Relaxed structures from a DFT study of Cr on Li's site in LiNbO3 (R3c)

They can include metastable forms and reference structures, such as a clean host or a free molecule. Learned potentials proposed many of the starting structures, and made any amorphous part.

A periodic cell (CrLi15Nb16O48, charge +1, net moment 2 μB), relaxed in HSE06:
80
Lattice="-5.1376 -8.8986 0 -10.2753 0 0 -5.1376 -2.9662 -9.2559" pbc="T T T"
Cr -5.137 -2.963 -8.944
Nb -17.881 -10.349 -8.582
Nb -12.907 -10.311 -8.58
Nb -15.429 -6.015 -8.579
Nb -10.271 -5.928 -8.538
O -14.48 -10.587 -7.666
O -9.353 -10.568 -7.742
O -17.329 -8.86 -7.658
O -12.213 -8.859 -7.669
O -14.416 -7.252 -7.667
O -9.264 -7.238 -7.67
O -11.912 -6.158 -7.673
O -6.77 -6.155 -7.68
O -14.748 -4.411 -7.728
O -9.645 -4.404 -7.667
O -11.837 -2.786 -7.67
O -6.716 -2.82 -7.739
Li -10.274 -8.882 -6.964
Li -12.819 -4.451 -6.96
Li -7.714 -4.462 -6.963
Li -15.404 -8.899 -6.891
Nb -12.835 -7.399 -6.213
Nb -7.72 -7.41 -6.213
Nb -10.269 -2.975 -6.212
Nb -5.135 -2.961 -6.232
O -16.038 -10.34 -5.358
O -13.854 -8.715 -5.36
O -8.717 -8.729 -5.357
O -13.479 -5.884 -5.357
O -10.929 -10.312 -5.336
O -16.355 -7.63 -5.347
O -11.213 -7.617 -5.335
O -8.347 -5.897 -5.347
O -11.271 -4.281 -5.345
O -6.163 -4.304 -5.331
O -13.747 -3.176 -5.33
O -8.64 -3.179 -5.342
Li -17.968 -10.356 -4.662
Li -12.862 -10.374 -4.654
Li -15.395 -5.944 -4.656
Li -10.271 -5.926 -4.658
Nb -15.408 -8.893 -3.919
Nb -10.304 -8.929 -3.93
Nb -7.653 -4.457 -3.927
Nb -12.851 -4.4 -3.927
O -6.778 -9.121 -3.057
O -9.267 -1.311 -3.052
O -11.925 -9.114 -3.005
O -14.775 -7.37 -3.048
O -9.663 -7.387 -3.041
O -6.712 -5.778 -2.995
O -11.843 -5.739 -3.041
O -9.331 -4.69 -3.049
O -4.197 -4.676 -3.022
O -12.187 -2.925 -2.997
O -7.082 -2.935 -3.01
O -4.131 -1.3 -3.02
Li -7.735 -7.451 -2.405
Li -12.845 -7.369 -2.402
Li -10.223 -2.977 -2.403
Li -5.133 -2.965 -2.329
Nb -10.274 -5.922 -1.69
Nb -5.11 -5.926 -1.608
Nb -7.719 -1.497 -1.609
Nb -2.584 -1.456 -1.609
O -8.354 -8.837 -0.756
O -11.3 -7.245 -0.758
O -8.73 -2.815 -0.761
O -13.616 -8.905 -0.662
O -6.031 -7.34 -0.666
O -8.635 -6.157 -0.743
O -13.757 -6.138 -0.742
O -10.905 -4.4 -0.748
O -5.759 -4.427 -0.719
O -3.565 -2.771 -0.722
O -6.102 -1.694 -0.709
O -11.182 -1.55 -0.665
Li -7.685 -4.42 -0.032
Li -2.593 -4.431 -0.031
Li -5.128 -0.022 -0.03

A periodic cell (CrLi15Nb16O48, charge +1, net moment 4 μB), relaxed in HSE06:
80
Lattice="-5.1376 -8.8986 0 -10.2753 0 0 -5.1376 -2.9662 -9.2559" pbc="T T T"
Cr -5.13 -2.963 -9.051
Nb -17.842 -10.386 -8.601
Nb -12.904 -10.297 -8.576
Nb -15.463 -6.06 -8.622
Nb -10.273 -5.925 -8.532
O -9.403 -10.651 -7.764
O -14.821 -4.329 -7.753
O -6.657 -2.798 -7.775
O -14.462 -10.595 -7.652
O -12.21 -8.853 -7.661
O -14.408 -7.224 -7.654
O -9.281 -7.24 -7.662
O -11.914 -6.153 -7.668
O -9.639 -4.407 -7.66
O -17.382 -8.885 -7.615
O -6.797 -6.149 -7.638
O -11.829 -2.819 -7.641
Li -10.253 -8.916 -7.002
Li -12.868 -4.461 -7.013
Li -7.692 -4.445 -7.006
Li -15.416 -8.897 -6.878
Nb -12.842 -7.39 -6.212
Nb -7.706 -7.402 -6.236
Nb -10.274 -2.985 -6.207
Nb -5.11 -2.971 -6.185
O -10.933 -10.353 -5.362
O -16.033 -10.349 -5.357
O -13.858 -8.71 -5.363
O -13.478 -5.868 -5.353
O -8.622 -3.178 -5.359
O -8.744 -8.709 -5.344
O -16.357 -7.64 -5.347
O -11.223 -7.621 -5.324
O -8.342 -5.886 -5.33
O -11.268 -4.288 -5.32
O -6.119 -4.287 -5.348
O -13.756 -3.155 -5.33
Li -12.871 -10.37 -4.662
Li -17.957 -10.328 -4.659
Li -10.265 -5.944 -4.685
Li -15.393 -5.957 -4.647
Nb -15.407 -8.891 -3.914
Nb -10.274 -8.911 -3.935
Nb -7.692 -4.468 -3.942
Nb -12.82 -4.43 -3.902
O -6.78 -9.12 -3.058
O -9.332 -4.65 -3.053
O -9.277 -1.31 -3.053
O -11.922 -9.113 -3.021
O -14.775 -7.366 -3.049
O -9.653 -7.427 -3.004
O -11.833 -5.76 -3.02
O -6.711 -5.758 -3.019
O -4.191 -4.67 -3.028
O -12.188 -2.936 -3.004
O -7.086 -2.919 -3.011
O -4.125 -1.325 -3.036
Li -12.838 -7.414 -2.362
Li -7.693 -7.441 -2.384
Li -10.239 -2.944 -2.374
Li -5.136 -2.973 -2.32
Nb -10.221 -5.915 -1.717
Nb -5.102 -5.91 -1.613
Nb -7.686 -1.52 -1.646
Nb -2.606 -1.455 -1.618
O -13.609 -8.894 -0.693
O -8.36 -8.846 -0.747
O -11.343 -7.254 -0.675
O -6.048 -7.332 -0.706
O -8.6 -6.151 -0.729
O -13.784 -6.129 -0.72
O -5.766 -4.416 -0.723
O -10.941 -4.35 -0.679
O -8.722 -2.782 -0.733
O -3.565 -2.777 -0.718
O -6.084 -1.694 -0.71
O -11.191 -1.555 -0.694
Li -7.677 -4.4 -0.024
Li -2.602 -4.443 -0.002
Li -5.132 -0.019 -0.026

A periodic cell (CrLi15Nb16O48, charge +5), relaxed in DD-RSH-CAM:
80
Lattice="-5.1376 -8.8986 0 -10.2753 0 0 -5.1376 -2.9662 -9.2559" pbc="T T T"
Cr -5.131 -2.964 -9.159
Nb -17.887 -10.308 -8.52
Nb -12.945 -10.342 -8.51
Nb -15.399 -6.041 -8.513
Nb -10.274 -5.931 -8.506
O -9.396 -10.716 -7.763
O -14.844 -4.306 -7.756
O -12.24 -8.886 -7.663
O -6.741 -6.155 -7.668
O -11.846 -2.755 -7.667
O -6.584 -2.786 -7.748
O -14.462 -10.608 -7.588
O -17.363 -8.867 -7.589
O -14.413 -7.221 -7.586
O -9.241 -7.209 -7.644
O -11.901 -6.197 -7.649
O -9.687 -4.4 -7.644
Li -10.305 -8.88 -7.026
Li -7.712 -4.48 -7.038
Li -12.815 -4.432 -7.037
Li -15.408 -8.899 -6.791
Nb -12.857 -7.375 -6.192
Nb -7.733 -7.442 -6.193
Nb -10.24 -2.972 -6.192
Nb -5.137 -2.968 -6.121
O -16.001 -10.356 -5.331
O -10.92 -10.345 -5.31
O -13.862 -8.68 -5.334
O -8.739 -8.699 -5.315
O -16.383 -7.664 -5.326
O -11.215 -7.637 -5.294
O -13.441 -5.881 -5.31
O -8.329 -5.89 -5.298
O -11.283 -4.274 -5.3
O -6.121 -4.289 -5.299
O -13.773 -3.162 -5.304
O -8.649 -3.22 -5.31
Li -12.915 -10.386 -4.756
Li -15.369 -5.991 -4.751
Li -17.949 -10.312 -4.748
Li -10.276 -5.934 -4.672
Nb -15.408 -8.895 -3.89
Nb -10.402 -8.817 -3.941
Nb -7.712 -4.6 -3.943
Nb -12.704 -4.374 -3.942
O -11.937 -9.1 -2.958
O -6.771 -9.135 -3.024
O -14.795 -7.364 -3.021
O -9.714 -7.384 -2.988
O -6.702 -5.787 -2.953
O -11.813 -5.69 -2.985
O -9.297 -4.727 -2.984
O -4.162 -4.626 -2.994
O -7.058 -2.977 -2.999
O -12.181 -2.908 -2.957
O -9.254 -1.303 -3.024
O -4.183 -1.291 -2.993
Li -7.767 -7.438 -2.456
Li -12.825 -7.35 -2.459
Li -10.221 -3.007 -2.453
Li -5.132 -2.963 -2.315
Nb -4.952 -5.769 -1.76
Nb -7.66 -1.722 -1.761
Nb -2.796 -1.401 -1.755
Nb -10.272 -5.928 -1.595
O -8.305 -8.823 -0.727
O -11.345 -7.223 -0.702
O -13.768 -6.189 -0.719
O -8.629 -6.21 -0.694
O -5.714 -4.466 -0.703
O -10.857 -4.363 -0.698
O -8.757 -2.777 -0.728
O -3.558 -2.716 -0.708
O -6.148 -1.725 -0.703
O -13.925 -8.936 -0.573
O -5.85 -7.594 -0.563
O -11.052 -1.272 -0.558
Li -7.613 -4.466 -0.009
Li -2.601 -4.361 -0.014
Li -5.199 -0.069 -0.016

A periodic cell (CrLi15Nb16O48, charge +4, net moment 1 μB), relaxed in DD-RSH-CAM:
80
Lattice="-5.1376 -8.8986 0 -10.2753 0 0 -5.1376 -2.9662 -9.2559" pbc="T T T"
Li -12.781 -7.421 -9.245
Cr -5.178 -3.001 -8.993
Nb -15.446 -6.03 -8.554
Nb -17.894 -10.296 -8.517
Nb -12.992 -10.329 -8.511
Nb -10.275 -5.924 -8.511
O -9.39 -10.666 -7.757
O -12.239 -8.886 -7.675
O -11.895 -6.19 -7.652
O -14.825 -4.346 -7.741
O -11.877 -2.764 -7.669
O -6.661 -2.78 -7.73
O -14.522 -10.584 -7.588
O -17.353 -8.845 -7.595
O -14.411 -7.196 -7.621
O -9.243 -7.208 -7.646
O -6.758 -6.169 -7.644
O -9.686 -4.391 -7.649
Li -10.295 -8.875 -6.988
Li -12.85 -4.463 -7.043
Li -7.716 -4.456 -7.036
Li -15.407 -8.854 -6.802
Nb -12.84 -7.387 -6.198
Nb -7.725 -7.432 -6.195
Nb -10.26 -2.957 -6.192
Nb -5.138 -2.966 -6.113
O -13.876 -8.685 -5.351
O -16.025 -10.359 -5.31
O -10.918 -10.352 -5.297
O -8.734 -8.698 -5.325
O -16.382 -7.658 -5.322
O -11.231 -7.662 -5.309
O -13.444 -5.881 -5.321
O -8.338 -5.887 -5.296
O -11.284 -4.283 -5.317
O -6.127 -4.294 -5.315
O -13.778 -3.162 -5.308
O -8.66 -3.208 -5.319
Li -15.366 -5.992 -4.788
Li -12.903 -10.365 -4.738
Li -10.289 -5.979 -4.67
Li -7.697 -10.31 -4.639
Nb -12.708 -4.385 -3.961
Nb -15.395 -8.893 -3.886
Nb -10.322 -8.887 -3.886
Nb -7.729 -4.588 -3.945
O -11.913 -9.117 -2.959
O -6.737 -9.099 -3
O -14.775 -7.367 -3.02
O -9.709 -7.356 -3.004
O -6.706 -5.789 -2.966
O -11.822 -5.699 -2.998
O -9.3 -4.693 -2.981
O -4.166 -4.616 -3.019
O -7.023 -2.989 -3.039
O -12.199 -2.909 -2.996
O -9.231 -1.299 -3.028
O -4.106 -1.24 -2.994
Li -12.792 -7.356 -2.5
Li -7.802 -7.45 -2.475
Li -10.26 -2.945 -2.362
Li -5.04 -2.888 -2.335
Nb -4.976 -5.753 -1.777
Nb -7.63 -1.739 -1.774
Nb -10.285 -5.935 -1.605
Nb -2.59 -1.436 -1.597
O -8.291 -8.807 -0.711
O -11.344 -7.222 -0.705
O -13.802 -6.22 -0.722
O -8.654 -6.194 -0.695
O -5.717 -4.462 -0.705
O -10.888 -4.391 -0.707
O -8.711 -2.786 -0.733
O -3.572 -2.728 -0.714
O -6.116 -1.737 -0.713
O -13.711 -8.979 -0.618
O -5.964 -7.399 -0.621
O -11.188 -1.567 -0.648
Li -5.191 -0.073 -0.055
Li -2.615 -4.386 0

A periodic cell (CrLi15Nb16O48, charge +3, net moment 2 μB), relaxed in DD-RSH-CAM:
80
Lattice="-5.1376 -8.8986 0 -10.2753 0 0 -5.1376 -2.9662 -9.2559" pbc="T T T"
Cr -5.176 -2.92 -9.085
Nb -17.862 -10.375 -8.608
Nb -12.928 -10.304 -8.573
Nb -15.442 -6.011 -8.58
Nb -10.279 -5.93 -8.533
O -9.402 -10.728 -7.821
O -14.836 -4.313 -7.796
O -6.628 -2.791 -7.791
O -12.236 -8.863 -7.68
O -9.257 -7.214 -7.669
O -11.9 -6.18 -7.671
O -6.763 -6.174 -7.687
O -9.677 -4.405 -7.669
O -11.831 -2.782 -7.678
O -14.446 -10.613 -7.64
O -17.409 -8.906 -7.649
O -14.417 -7.176 -7.641
Li -10.28 -8.889 -7.023
Li -12.838 -4.452 -7.04
Li -7.722 -4.466 -7.027
Li -15.423 -8.889 -6.864
Nb -12.835 -7.388 -6.205
Nb -7.737 -7.418 -6.211
Nb -10.259 -2.985 -6.206
Nb -5.136 -2.977 -6.147
O -16.012 -10.358 -5.366
O -13.862 -8.69 -5.374
O -8.747 -8.714 -5.356
O -16.376 -7.667 -5.373
O -10.911 -10.358 -5.349
O -11.225 -7.645 -5.317
O -13.449 -5.876 -5.344
O -8.317 -5.902 -5.323
O -11.286 -4.268 -5.316
O -6.125 -4.29 -5.329
O -13.783 -3.166 -5.331
O -8.645 -3.221 -5.344
Li -12.891 -10.382 -4.675
Li -17.955 -10.326 -4.694
Li -15.385 -5.993 -4.712
Li -10.26 -5.941 -4.697
Nb -15.41 -8.897 -3.932
Nb -10.307 -8.878 -3.915
Nb -7.691 -4.486 -3.902
Nb -12.778 -4.419 -3.921
O -6.764 -9.134 -3.068
O -14.799 -7.369 -3.071
O -9.26 -1.297 -3.069
O -11.901 -9.128 -3.012
O -9.686 -7.375 -3.016
O -6.714 -5.765 -2.979
O -11.828 -5.726 -3.006
O -9.327 -4.712 -3.013
O -4.177 -4.68 -3.012
O -12.202 -2.936 -2.992
O -7.112 -2.947 -3.018
O -4.119 -1.269 -3.006
Li -12.86 -7.421 -2.429
Li -7.726 -7.447 -2.447
Li -10.23 -2.954 -2.417
Li -5.148 -2.931 -2.343
Nb -10.268 -5.914 -1.652
Nb -5.026 -5.856 -1.691
Nb -7.731 -1.536 -1.637
Nb -2.63 -1.427 -1.65
O -8.327 -8.826 -0.753
O -8.739 -2.795 -0.753
O -13.671 -8.913 -0.699
O -11.302 -7.241 -0.734
O -13.766 -6.163 -0.741
O -8.633 -6.174 -0.728
O -5.725 -4.458 -0.715
O -10.885 -4.385 -0.732
O -3.556 -2.726 -0.719
O -6.132 -1.724 -0.719
O -11.147 -1.452 -0.651
O -5.934 -7.441 -0.647
Li -7.656 -4.41 -0.042
Li -2.614 -4.421 -0.018
Li -5.132 -0.068 -0.045

A periodic cell (CrLi15Nb16O48, charge +2, net moment 3 μB), relaxed in DD-RSH-CAM:
80
Lattice="-5.1376 -8.8986 0 -10.2753 0 0 -5.1376 -2.9662 -9.2559" pbc="T T T"
Cr -5.136 -2.965 -9.077
Nb -17.887 -10.361 -8.581
Nb -12.9 -10.31 -8.58
Nb -15.441 -6.017 -8.578
Nb -10.274 -5.931 -8.541
O -9.368 -10.671 -7.777
O -14.823 -4.35 -7.777
O -6.627 -2.784 -7.775
O -14.438 -10.618 -7.656
O -17.381 -8.884 -7.65
O -12.234 -8.859 -7.674
O -14.416 -7.2 -7.652
O -9.257 -7.218 -7.671
O -11.899 -6.177 -7.674
O -6.765 -6.171 -7.68
O -9.671 -4.409 -7.67
O -11.827 -2.773 -7.676
Li -10.267 -8.898 -7.018
Li -12.84 -4.455 -7.023
Li -7.713 -4.447 -7.02
Li -15.41 -8.899 -6.882
Nb -12.831 -7.396 -6.213
Nb -7.728 -7.412 -6.213
Nb -10.268 -2.985 -6.213
Nb -5.138 -2.964 -6.162
O -16.012 -10.35 -5.369
O -13.86 -8.691 -5.37
O -8.738 -8.711 -5.358
O -16.374 -7.654 -5.362
O -13.452 -5.878 -5.356
O -10.911 -10.35 -5.347
O -11.225 -7.641 -5.326
O -8.322 -5.896 -5.334
O -11.285 -4.261 -5.334
O -6.13 -4.275 -5.342
O -13.786 -3.171 -5.339
O -8.644 -3.211 -5.35
Li -12.884 -10.376 -4.672
Li -17.956 -10.342 -4.678
Li -15.389 -5.969 -4.679
Li -10.272 -5.93 -4.688
Nb -15.41 -8.896 -3.926
Nb -10.292 -8.888 -3.908
Nb -7.701 -4.469 -3.91
Nb -12.823 -4.434 -3.909
O -6.768 -9.138 -3.068
O -14.799 -7.372 -3.062
O -9.258 -1.296 -3.064
O -11.9 -9.123 -3.017
O -9.669 -7.376 -3.02
O -11.826 -5.736 -3.019
O -6.709 -5.747 -3.008
O -9.329 -4.696 -3.022
O -4.178 -4.691 -3.029
O -12.219 -2.937 -3.011
O -7.103 -2.939 -3.028
O -4.13 -1.279 -3.026
Li -12.861 -7.405 -2.41
Li -7.705 -7.443 -2.411
Li -10.249 -2.952 -2.406
Li -5.136 -2.962 -2.339
Nb -10.275 -5.928 -1.647
Nb -5.098 -5.917 -1.625
Nb -7.717 -1.522 -1.626
Nb -2.6 -1.453 -1.625
O -8.329 -8.84 -0.753
O -8.733 -2.794 -0.753
O -13.6 -8.908 -0.703
O -6.037 -7.326 -0.701
O -11.299 -7.235 -0.736
O -13.771 -6.163 -0.742
O -8.643 -6.165 -0.727
O -10.892 -4.398 -0.733
O -5.734 -4.436 -0.723
O -3.572 -2.747 -0.726
O -6.116 -1.717 -0.718
O -11.191 -1.567 -0.698
Li -7.668 -4.413 -0.041
Li -2.614 -4.429 -0.035
Li -5.126 -0.047 -0.039

A periodic cell (CrLi15Nb16O48, charge +1, net moment 2 μB), relaxed in DD-RSH-CAM:
80
Lattice="-5.1376 -8.8986 0 -10.2753 0 0 -5.1376 -2.9662 -9.2559" pbc="T T T"
Cr -5.118 -2.968 -9.059
Nb -17.855 -10.339 -8.609
Nb -12.901 -10.304 -8.578
Nb -15.447 -6.054 -8.598
Nb -10.269 -5.928 -8.53
O -9.354 -10.626 -7.808
O -14.817 -4.382 -7.806
O -6.615 -2.778 -7.776
O -12.232 -8.855 -7.668
O -14.413 -7.22 -7.653
O -9.258 -7.222 -7.668
O -11.899 -6.174 -7.672
O -6.768 -6.17 -7.679
O -9.668 -4.411 -7.659
O -11.815 -2.763 -7.683
O -14.43 -10.617 -7.647
O -17.361 -8.868 -7.65
Li -10.264 -8.915 -6.952
Li -12.848 -4.438 -6.982
Li -7.675 -4.442 -6.945
Li -15.414 -8.897 -6.84
Nb -12.835 -7.389 -6.206
Nb -7.73 -7.415 -6.208
Nb -10.279 -2.985 -6.204
Nb -5.068 -2.949 -6.237
O -16.02 -10.342 -5.364
O -13.863 -8.692 -5.363
O -8.728 -8.716 -5.357
O -16.371 -7.649 -5.351
O -13.471 -5.877 -5.356
O -13.749 -3.188 -5.365
O -10.942 -10.283 -5.255
O -11.234 -7.61 -5.322
O -8.34 -5.912 -5.328
O -11.289 -4.268 -5.334
O -6.226 -4.264 -5.269
O -8.674 -3.201 -5.33
Li -15.41 -5.933 -4.668
Li -12.87 -10.382 -4.646
Li -17.956 -10.334 -4.648
Li -10.256 -5.932 -4.637
Nb -10.347 -8.974 -3.951
Nb -7.608 -4.462 -3.953
Nb -15.407 -8.893 -3.916
Nb -12.84 -4.431 -3.907
O -6.765 -9.128 -3.054
O -14.791 -7.374 -3.051
O -9.272 -1.297 -3.051
O -11.93 -9.113 -2.976
O -9.7 -7.374 -3.017
O -6.709 -5.768 -2.984
O -11.853 -5.732 -3.025
O -9.347 -4.712 -3.031
O -4.197 -4.682 -3.034
O -12.228 -2.929 -3.019
O -7.117 -2.939 -2.987
O -4.124 -1.277 -3.01
Li -12.837 -7.389 -2.374
Li -7.746 -7.446 -2.419
Li -10.229 -2.991 -2.404
Li -5.132 -2.96 -2.304
Nb -10.216 -5.929 -1.737
Nb -5.102 -5.922 -1.62
Nb -7.713 -1.518 -1.617
Nb -2.597 -1.448 -1.619
O -13.607 -8.902 -0.699
O -8.333 -8.85 -0.735
O -6.023 -7.334 -0.691
O -11.316 -7.21 -0.742
O -8.622 -6.186 -0.728
O -13.771 -6.141 -0.748
O -10.873 -4.395 -0.745
O -5.735 -4.433 -0.72
O -8.723 -2.793 -0.739
O -3.57 -2.751 -0.722
O -6.109 -1.715 -0.705
O -11.187 -1.556 -0.7
Li -7.66 -4.405 -0.019
Li -2.603 -4.427 -0.024
Li -5.136 -0.033 -0.028

A periodic cell (CrLi15Nb16O48, charge +1, net moment 4 μB), relaxed in DD-RSH-CAM:
80
Lattice="-5.1376 -8.8986 0 -10.2753 0 0 -5.1376 -2.9662 -9.2559" pbc="T T T"
Cr -5.133 -2.963 -9.051
Nb -17.833 -10.372 -8.599
Nb -12.911 -10.299 -8.577
Nb -15.48 -6.066 -8.612
Nb -10.273 -5.928 -8.531
O -9.383 -10.675 -7.771
O -14.841 -4.335 -7.768
O -6.65 -2.777 -7.784
O -14.453 -10.609 -7.654
O -12.233 -8.859 -7.662
O -9.271 -7.221 -7.665
O -11.901 -6.169 -7.665
O -9.664 -4.411 -7.66
O -17.386 -8.881 -7.625
O -14.408 -7.203 -7.646
O -6.785 -6.157 -7.632
O -11.829 -2.793 -7.631
Li -10.251 -8.923 -7.014
Li -12.867 -4.459 -7.018
Li -7.695 -4.444 -7.01
Li -15.413 -8.897 -6.866
Nb -12.841 -7.391 -6.212
Nb -7.716 -7.407 -6.22
Nb -10.274 -2.984 -6.207
Nb -5.108 -2.972 -6.186
O -16.012 -10.351 -5.353
O -10.905 -10.356 -5.367
O -13.865 -8.691 -5.359
O -8.745 -8.707 -5.358
O -6.126 -4.269 -5.356
O -8.632 -3.191 -5.365
O -16.374 -7.656 -5.343
O -11.234 -7.638 -5.325
O -13.453 -5.875 -5.347
O -8.321 -5.896 -5.331
O -11.272 -4.267 -5.316
O -13.77 -3.178 -5.328
Li -12.867 -10.37 -4.665
Li -17.956 -10.333 -4.658
Li -10.261 -5.94 -4.69
Li -15.391 -5.956 -4.647
Nb -15.406 -8.893 -3.913
Nb -10.279 -8.904 -3.924
Nb -7.694 -4.453 -3.928
Nb -12.817 -4.433 -3.899
O -6.765 -9.133 -3.056
O -9.318 -4.643 -3.063
O -11.904 -9.131 -3.025
O -14.795 -7.374 -3.045
O -9.649 -7.428 -3.026
O -11.82 -5.744 -3.018
O -6.702 -5.735 -3.016
O -4.174 -4.688 -3.023
O -12.21 -2.937 -3.003
O -7.089 -2.917 -3.023
O -9.27 -1.295 -3.049
O -4.121 -1.306 -3.036
Li -12.834 -7.415 -2.364
Li -7.69 -7.439 -2.39
Li -10.244 -2.944 -2.375
Li -5.133 -2.972 -2.322
Nb -10.224 -5.917 -1.713
Nb -5.101 -5.914 -1.612
Nb -7.703 -1.518 -1.628
Nb -2.606 -1.45 -1.616
O -13.606 -8.907 -0.694
O -8.346 -8.848 -0.748
O -11.362 -7.271 -0.679
O -6.045 -7.325 -0.705
O -8.614 -6.163 -0.722
O -13.797 -6.142 -0.715
O -5.745 -4.423 -0.721
O -10.937 -4.329 -0.667
O -8.721 -2.776 -0.743
O -3.575 -2.751 -0.717
O -6.108 -1.708 -0.706
O -11.201 -1.548 -0.692
Li -7.674 -4.402 -0.025
Li -2.601 -4.436 -0.011
Li -5.139 -0.025 -0.03

A periodic cell (CrLi15Nb16O48, charge +4, net moment 1 μB), relaxed in HSE06:
80
Lattice="-5.1376 -8.8986 0 -10.2753 0 0 -5.1376 -2.9662 -9.2559" pbc="T T T"
Li -12.785 -7.414 -9.238
Li -7.757 -7.368 -9.245
Cr -10.249 -11.791 -9.106
Nb -17.853 -10.351 -8.578
Nb -15.457 -6.01 -8.555
Nb -12.957 -10.338 -8.509
Nb -10.277 -5.928 -8.509
O -9.401 -10.706 -7.792
O -14.858 -4.301 -7.756
O -12.218 -8.877 -7.671
O -9.259 -7.235 -7.651
O -6.788 -6.157 -7.662
O -11.837 -2.795 -7.667
O -6.631 -2.804 -7.738
O -14.495 -10.578 -7.595
O -17.371 -8.886 -7.62
O -14.427 -7.192 -7.617
O -11.913 -6.172 -7.647
O -9.654 -4.398 -7.649
Li -10.295 -8.881 -6.984
Li -7.708 -4.466 -7.017
Li -12.848 -4.447 -7.049
Li -15.417 -8.864 -6.816
Nb -12.843 -7.38 -6.19
Nb -7.741 -7.434 -6.195
Nb -10.255 -2.971 -6.188
Nb -5.148 -2.978 -6.118
O -13.868 -8.705 -5.356
O -16.035 -10.361 -5.329
O -10.938 -10.351 -5.31
O -8.746 -8.726 -5.336
O -16.372 -7.651 -5.344
O -11.219 -7.639 -5.3
O -13.472 -5.873 -5.315
O -8.341 -5.89 -5.29
O -11.271 -4.309 -5.313
O -6.118 -4.314 -5.297
O -8.635 -3.201 -5.32
O -13.764 -3.149 -5.324
Li -15.381 -5.995 -4.767
Li -12.905 -10.371 -4.711
Li -10.274 -5.979 -4.661
Li -7.696 -10.316 -4.641
Nb -12.71 -4.39 -3.954
Nb -15.406 -8.891 -3.9
Nb -10.329 -8.882 -3.889
Nb -7.714 -4.543 -3.912
O -11.923 -9.091 -2.957
O -6.773 -9.106 -3.035
O -9.683 -7.358 -3.005
O -14.782 -7.347 -3.041
O -11.835 -5.726 -2.993
O -9.33 -4.686 -2.982
O -4.184 -4.589 -3.009
O -12.172 -2.915 -2.986
O -7.068 -2.948 -3
O -9.258 -1.311 -3.043
O -4.112 -1.265 -2.982
O -6.724 -5.79 -2.944
Li -7.767 -7.453 -2.458
Li -12.836 -7.38 -2.465
Li -10.245 -2.947 -2.366
Li -5.087 -2.885 -2.311
Nb -4.965 -5.747 -1.774
Nb -7.689 -1.655 -1.694
Nb -10.261 -5.922 -1.616
Nb -2.613 -1.423 -1.619
O -8.325 -8.819 -0.711
O -11.312 -7.263 -0.724
O -13.771 -6.171 -0.733
O -8.617 -6.185 -0.7
O -5.747 -4.464 -0.694
O -10.906 -4.38 -0.712
O -8.727 -2.816 -0.72
O -3.552 -2.743 -0.714
O -6.119 -1.71 -0.695
O -13.793 -8.951 -0.604
O -5.876 -7.595 -0.605
O -11.109 -1.451 -0.643
Li -5.165 -0.08 -0.035

A periodic cell (CrLi15Nb16O48, charge +4, net moment 1 μB), relaxed in DD-RSH-CAM:
80
Lattice="-5.1376 -8.8986 0 -10.2753 0 0 -5.1376 -2.9662 -9.2559" pbc="T T T"
Li -7.775 -7.378 -9.24
Cr -15.298 -3.054 -9.014
Nb -17.881 -10.342 -8.564
Nb -15.481 -6.093 -8.596
Nb -12.96 -10.356 -8.5
Nb -10.281 -5.928 -8.513
O -9.395 -10.692 -7.772
O -14.86 -4.328 -7.778
O -12.227 -8.892 -7.683
O -6.773 -6.175 -7.66
O -9.689 -4.396 -7.651
O -11.848 -2.763 -7.658
O -6.609 -2.802 -7.745
O -14.489 -10.598 -7.581
O -17.398 -8.877 -7.626
O -14.42 -7.19 -7.62
O -9.253 -7.206 -7.643
O -11.902 -6.187 -7.648
Li -10.291 -8.869 -6.988
Li -7.719 -4.476 -7.017
Li -12.84 -4.45 -7.05
Li -15.427 -8.865 -6.804
Nb -12.842 -7.384 -6.192
Nb -7.741 -7.432 -6.195
Nb -10.257 -2.958 -6.19
Nb -5.159 -2.951 -6.102
O -13.873 -8.687 -5.352
O -16.381 -7.671 -5.351
O -16.021 -10.362 -5.317
O -10.931 -10.345 -5.286
O -8.745 -8.707 -5.329
O -11.231 -7.656 -5.307
O -13.451 -5.879 -5.32
O -8.313 -5.892 -5.289
O -11.282 -4.284 -5.309
O -6.124 -4.289 -5.303
O -13.785 -3.165 -5.328
O -8.659 -3.212 -5.314
Li -15.384 -6.001 -4.808
Li -12.914 -10.368 -4.672
Li -7.7 -10.307 -4.654
Li -10.26 -5.977 -4.673
Nb -12.703 -4.388 -3.957
Nb -15.403 -8.876 -3.898
Nb -10.33 -8.889 -3.884
Nb -7.715 -4.527 -3.905
O -11.907 -9.103 -2.959
O -6.744 -9.087 -3.011
O -14.799 -7.33 -3.047
O -9.698 -7.348 -3.009
O -11.837 -5.705 -2.994
O -9.316 -4.703 -2.978
O -4.166 -4.577 -3.01
O -12.189 -2.902 -3.002
O -7.098 -2.938 -3.007
O -9.25 -1.28 -3.036
O -4.105 -1.233 -2.982
O -6.716 -5.761 -2.944
Li -12.836 -7.382 -2.451
Li -7.792 -7.438 -2.509
Li -10.248 -2.944 -2.391
Li -5.102 -2.845 -2.318
Nb -4.958 -5.725 -1.793
Nb -7.7 -1.643 -1.679
Nb -10.261 -5.962 -1.624
Nb -2.58 -1.436 -1.608
O -8.257 -8.81 -0.705
O -11.327 -7.25 -0.725
O -13.793 -6.182 -0.739
O -8.647 -6.21 -0.691
O -5.717 -4.452 -0.696
O -10.91 -4.409 -0.712
O -8.727 -2.82 -0.729
O -3.555 -2.711 -0.705
O -6.13 -1.724 -0.704
O -11.133 -1.543 -0.665
O -13.749 -8.964 -0.608
O -5.897 -7.477 -0.577
Li -7.631 -4.463 -0.002
Li -5.171 -0.09 -0.048
